Relaxed structures: Cd2SSe

In Cd2SSe, every Cd atom was replaced by Mg, Zn or Hg. Each began in the structure of Cd2SSe, and the atoms and the lattice relaxed within its symmetry.

Hg2SSe (P-4m2), held on the lattice of Cd2SSe, relaxed in PBE (VASP):
{"group": "P-4m2", "cell": {"a": 4.29, "c": 6.064}, "sites": [["Hg", "2g", 0, 0.5, 0.2623], ["S", "1c", 0.5, 0.5, 0.5], ["Se", "1a", 0, 0, 0]]}
